Tetragonal RbKAg2Se2 from first principles

RbKAg2Se2 was built from RbKLi2Se2 (P4mm) by replacing Li by Ag.

Method
Our DFT code relaxed the cell in r2SCAN, with our DFT code's soft PAW datasets, plane waves to 500 eV, Gaussian smearing of 0.02 eV. That geometry also served for the hybrid HSE06 (VASP). A copy was also relaxed with PBEsol (VASP) and the machine-learned potential PET-MAD-S 1.6.

Computing times, on virtual CPUs of a shared AMD EPYC server
Method | k-points | One run
r2SCAN (our DFT code) | 5×5×3 | 24 s on 1 CPU
PBEsol (VASP) | 5×5×3 | not given
r2SCAN+rVV10 (our DFT code) | 5×5×3 | 13 s on 1 CPU
TM (VASP) | 5×5×3 | not given
DD-r2SCANH (VASP) | 3×3×2 | not given
HSE06 (VASP) | 4×4×2 | not given
PET-MAD-S 1.6 | n/a | under 1 s on 1 CPU
One run is the wall time to compute the 6-atom cell from scratch, at fixed geometry with those k-points, plus any analysis of its bands, orbitals and charges, which differs between methods. One run of DD-r2SCANH (VASP) leaves out the run for its permittivity. Semilocal runs correct the energies, forces and stresses of HSE06 (VASP) for a coarse k-mesh, and a single run's time leaves them out.

The HSE06 k-mesh is coarse, which can put its gap about 0.05 eV off.

Structure
{"space_group": "P4mm (No. 99)", "abc_angstrom": [4.57, 4.57, 7.845], "angles": [90, 90, 90], "sites": [["Ag", "2c", 0, 0.5, 0.6518], ["K", "1b", 0.5, 0.5, 0.3246], ["Se", "1a", 0, 0, 0.4417], ["Se", "1b", 0.5, 0.5, 0.8575], ["Rb", "1a", 0, 0, 0.997]]}

Properties
Property | Method and value
Band gap (eV) | r2SCAN gives 0.93, HSE06 gives 1.40, PBEsol gives 0.37
Formation energy (eV/atom) | r2SCAN gives −0.787, PBEsol gives −0.634, PET-MAD-S 1.6 gives −0.799
Volume per atom (Å³) | r2SCAN gives 27.31, PBEsol gives 26.23, PET-MAD-S 1.6 gives 27.35
Bulk modulus (GPa) | PBEsol gives 27, PET-MAD-S 1.6 gives 28
Harmonic-mean electron mass (m_e) | r2SCAN gives 0.185, HSE06 gives 0.197, PBEsol gives 0.110
Harmonic-mean hole mass (m_e) | r2SCAN gives 0.86

In r2SCAN the gap is nearly direct; the valence edge is mainly Se p and Ag d; the conduction edge is mainly Rb s, K s and Se s. The hybrid DD-r2SCANH in the program VASP disagrees on the band gap, giving 1.96 eV.

Stability
At 0 K, r2SCAN finds no imaginary vibration at the zone centre.